Orthorhombic Co6Ni2AgAl6 from first principles

This crystal was modelled from Co2CuAl2 (Immm; itself made from Al by substitution) by replacing 33.3% of the Cu by Ag in an ordered pattern, then replacing Cu by Ni.

Method
The geometry is from PBEsol (VASP, 500 eV cutoff) under symmetry constraints. Values from the machine-learned potential PET-OMat-S follow a separate relaxation.

Computing times, on virtual CPUs of a shared Intel Xeon server
Method | k-points | One run
PBEsol (VASP) | 8×8×8 | not given
r2SCAN (VASP) | 8×8×8 | not given
PET-OMat-S | n/a | under 1 s on 1 CPU
PBEsol+DMFT (w2dynamics) | 10×10×10 | 15 min on 16 CPUs
One run is the wall time to compute the 15-atom cell from scratch, at fixed geometry with those k-points, plus any analysis of its bands, orbitals and charges, which differs between methods. DMFT's k-points and times are for primitive cells, which can have fewer atoms, and one run covers its bands and all the iterations of its loop.

Bulk Co6Ni2AgAl6 was computed with parallel spins. At its relaxed geometry under PBEsol, one antiparallel start ends about 130 meV per magnetic atom higher, and no other order was tried. The k-mesh alone can make changes of about 3% in the density of states, so its trend here is hardly resolved.

Properties
Property | Method and value
Formation energy (eV/atom) | PBEsol gives −0.337, PET-OMat-S gives −0.326
Spin moment per atom (μB) | PBEsol gives 0.46
Volume per atom (Å³) | PBEsol gives 11.93, PET-OMat-S gives 12.34
Bulk modulus (GPa) | PET-OMat-S gives 152

It has no band gap in PBEsol, and the states at the Fermi level are mainly Co d. The force field EAM has no result, as it relaxes the crystal to another structure. Dynamical mean-field theory (PBEsol+DMFT in w2dynamics; U = 7.3 eV and J = 0.88 eV on Co d; U = 8.5 eV and J = 0.93 eV on Ni d) describes the paramagnet at 600 K. Such results depend on U and J. The paramagnet is a Fermi liquid. It has a mass enhancement of 2.0 and no large unscreened d moment.

Stability
At 0 K, PET-OMat-S finds no imaginary vibration in a supercell of 60 atoms.

Structure
The crystal is orthorhombic (Fmmm). Its primitive cell in extended XYZ format, in Å:
15
Lattice="2.7755 2.7755 0 2.7809 -5.5564 0 1.3877 1.3877 -7.7359" pbc="T T T"
Al 2.775 2.775 -6.006
Al 5.515 0.036 -6.078
Al 2.817 -0.041 -6.078
Al 4.128 -1.352 -1.658
Al 1.429 -1.429 -1.658
Al 1.388 1.388 -1.73
Co 4.168 -1.393 -4.558
Co 4.164 1.387 -4.558
Co 1.388 1.388 -4.565
Co 2.775 2.775 -3.171
Co 2.78 -2.78 -3.178
Co 2.776 -0.001 -3.178
Ag 0 0 0
Ni 2.76 -2.76 0
Ni 2.797 -0.021 0